Relaxed structures: MgCd3

The outermost plane of Mg on both faces of a (0001) film of MgCd3 was replaced by Li, Na or Sc. The film has 16 atoms in its cell. They relaxed, at the in-plane lattice that an earlier step gave it.

A (0001) film of MgCd3, about 10 Å thick, relaxed in PBEsol (VASP):
16
Lattice="6.1528 0 0 -3.0764 5.3285 0 0 0 20.506" pbc="T T F"
Cd 1.523 0.879 6.341
Cd 4.63 0.879 6.341
Cd 3.076 3.57 6.341
Mg 0 3.552 6.393
Mg 3.076 1.776 8.93
Cd 0 1.769 8.97
Cd -1.545 4.444 8.97
Cd 1.545 4.444 8.97
Cd 1.532 0.884 11.536
Cd 4.621 0.884 11.536
Cd 3.076 3.56 11.536
Mg 0 3.552 11.576
Mg 3.076 1.776 14.113
Cd 0 1.759 14.165
Cd -1.553 4.449 14.165
Cd 1.553 4.449 14.165

A (0001) film of MgCd3, about 10 Å thick, with Li for the outermost Mg, relaxed in PBEsol (VASP):
16
Lattice="6.1528 0 0 -3.0764 5.3285 0 0 0 20.8155" pbc="T T F"
Cd 1.529 0.883 6.586
Cd 4.624 0.883 6.586
Li 0 3.552 6.594
Cd 3.076 3.563 6.586
Cd 0 1.793 9.091
Cd -1.524 4.432 9.091
Cd 1.524 4.432 9.091
Mg 3.076 1.776 9.168
Mg 0 3.552 11.648
Cd 1.553 0.897 11.724
Cd 4.6 0.897 11.724
Cd 3.076 3.535 11.724
Cd 0 1.766 14.23
Li 3.076 1.776 14.222
Cd -1.547 4.446 14.23
Cd 1.547 4.446 14.23

A (0001) film of MgCd3, about 10 Å thick, with Na for the outermost Mg, relaxed in PBEsol (VASP):
16
Lattice="6.1528 0 0 -3.0764 5.3285 0 0 0 20.8155" pbc="T T F"
Na 0 3.552 5.772
Cd 1.535 0.886 6.639
Cd 4.618 0.886 6.639
Cd 3.076 3.556 6.639
Cd 0 1.803 9.078
Cd -1.515 4.427 9.078
Cd 1.515 4.427 9.078
Mg 3.076 1.776 9.199
Mg 0 3.552 11.616
Cd 1.562 0.902 11.738
Cd 4.591 0.902 11.738
Cd 3.076 3.525 11.738
Cd 0 1.773 14.177
Cd -1.541 4.442 14.177
Cd 1.541 4.442 14.177
Na 3.076 1.776 15.043

A (0001) film of MgCd3, about 10 Å thick, with Sc for the outermost Mg, relaxed in PBEsol (VASP):
16
Lattice="6.1528 0 0 -3.0764 5.3285 0 0 0 20.8155" pbc="T T F"
Cd 1.481 0.855 6.576
Cd 4.672 0.855 6.576
Cd 3.076 3.618 6.576
Sc 0 3.552 6.715
Mg 3.076 1.776 9.035
Cd 0 1.782 9.178
Cd -1.534 4.438 9.178
Cd 1.534 4.438 9.178
Cd 1.543 0.891 11.637
Cd 4.61 0.891 11.637
Cd 3.076 3.547 11.637
Mg 0 3.552 11.781
Sc 3.076 1.776 14.1
Cd 0 1.71 14.24
Cd -1.595 4.473 14.24
Cd 1.595 4.473 14.24
